Relaxed structures: MgZn2S2Se

In MgZn2S2Se, every Zn atom was replaced by Cu, Cd or Hg. Each began in the structure of MgZn2S2Se, and the atoms and the lattice relaxed within its symmetry.

MgCu2S2Se (P3m1), relaxed in PBEsol (VASP):
{"group": "P3m1", "cell": {"a": 3.803, "c": 9.437}, "sites": [["Cu", "1b", "1/3", "2/3", 0.9879], ["Cu", "1c", "2/3", "1/3", 0.6881], ["Mg", "1a", 0, 0, 0.3237], ["S", "1b", "1/3", "2/3", 0.2282], ["S", "1c", "2/3", "1/3", 0.9226], ["Se", "1a", 0, 0, 0.5995]]}

MgCd2S2Se (P3m1), relaxed in PBEsol (VASP):
{"group": "P3m1", "cell": {"a": 4.145, "c": 10.165}, "sites": [["Cd", "1b", "1/3", "2/3", 0.0043], ["Cd", "1c", "2/3", "1/3", 0.6743], ["Mg", "1a", 0, 0, 0.3212], ["S", "1b", "1/3", "2/3", 0.2538], ["S", "1c", "2/3", "1/3", 0.9222], ["Se", "1a", 0, 0, 0.5743]]}

MgHg2S2Se (P3m1), relaxed in PBEsol (VASP):
{"group": "P3m1", "cell": {"a": 4.176, "c": 10.188}, "sites": [["Hg", "1b", "1/3", "2/3", 0.0054], ["Hg", "1c", "2/3", "1/3", 0.6735], ["Mg", "1a", 0, 0, 0.319], ["S", "1b", "1/3", "2/3", 0.2573], ["S", "1c", "2/3", "1/3", 0.9221], ["Se", "1a", 0, 0, 0.5728]]}

MgCd2S2Se (P3m1), held on the lattice of MgZn2S2Se, relaxed in PBEsol (VASP):
{"group": "P3m1", "cell": {"a": 3.921, "c": 9.643}, "sites": [["Cd", "1b", "1/3", "2/3", 0.0079], ["Cd", "1c", "2/3", "1/3", 0.6751], ["Mg", "1a", 0, 0, 0.3174], ["S", "1b", "1/3", "2/3", 0.2584], ["S", "1c", "2/3", "1/3", 0.923], ["Se", "1a", 0, 0, 0.5682]]}
